TaAl2Cu (P4/mmm)

This crystal was modelled from TaCo2Cu (P4/mmm) by replacing Co by Al.

The geometry is from r2SCAN (our DFT code, 500 eV cutoff) under symmetry constraints. Values from PBEsol (our DFT code) follow a separate relaxation.

Computing times, on virtual CPUs of a shared AMD EPYC server
Method | k-points | One run
r2SCAN (our DFT code) | 10×10×11 | 27 s on 1 CPU
PBEsol (our DFT code) | 10×10×11 | 22 s on 1 CPU
SCAN (VASP) | 10×10×11 | not given
HSE06 (our DFT code) | 8×8×9 | 47 s on 2 CPUs
RPA@r2SCAN (VASP) | n/a | not given
One run is the wall time to compute the 4-atom cell from scratch, at fixed geometry with those k-points, plus any analysis of its bands, orbitals and charges, which differs between methods. The RPA's time for a cell covers about twenty starts of its program, on the primitive cell and several k-meshes, which count as one run.

The plasma energy is the unscreened one, from the bands' slopes on the Fermi surface, which was sampled on a fine grid of its own, and not on the k-mesh. It is not the plasmon's energy, which is shifted by transitions between bands. Among metals that have been measured, Drude fits to optical data mostly come within 10% of such values for simple and noble metals. They are up to about 40% lower for transition metals and their compounds, and lower still for strongly correlated ones. The mean over directions is a root mean square. Spin-orbit coupling can matter with Ta: in tests on metals with 5d elements, it lowered the plasma energy by 5% typically and 17% at most. The resistivity is only the part that phonons cause in a perfect, ordered crystal, by the Boltzmann equation with harmonic phonons and no thermal expansion. In tests, half of 74 compounds measured 1.1 to 2 times r2SCAN's value, or 1.2 to 2.1 times PBEsol's, in part from their defects. A quarter measured more, carbides often several times as much, and a few about a third less than was computed. Spin-orbit coupling is left out, and can matter with Ta: in tests with Ta, W, Re, Ir and Pt, leaving it out put the resistivity 4 to 36% low. The mean over directions is the inverse of the mean conductivity, and is near a polycrystal's value.

The crystal is tetragonal (P4/mmm). Its primitive cell in POSCAR format:
TaAl2Cu
1.0
3.9389 0 0
0 3.9389 0
0 0 3.7825
Al Cu Ta
2 1 1
Direct
0 0.5 0.5
0.5 0 0.5
0.5 0.5 0
0 0 0

Formation energy (eV/atom): r2SCAN gives −0.289, PBEsol gives −0.256
Volume per atom (Å³): r2SCAN gives 14.67, PBEsol gives 14.55
Resistivity from phonons at 300 K (mean over directions), in μΩ cm: r2SCAN gives 7.50, PBEsol gives 7.69
Drude plasma energy (mean over directions), in eV: r2SCAN gives 5.11, PBEsol gives 5.05

It has no band gap in r2SCAN, and the states at the Fermi level are mainly Ta d. It has none in HSE06 either. The force field EAM has no result, as it relaxes the crystal to another structure.

At 0 K, r2SCAN finds no imaginary vibration in a supercell of 256 atoms. The RPA's numerical error is about 5 meV per atom in a crystal with a clear gap and 15 in one without, or at times three times that, so it doesn't resolve smaller differences. In RPA@r2SCAN (VASP), at the r2SCAN geometry, this crystal's formation energy from the elements is −0.265 eV/atom.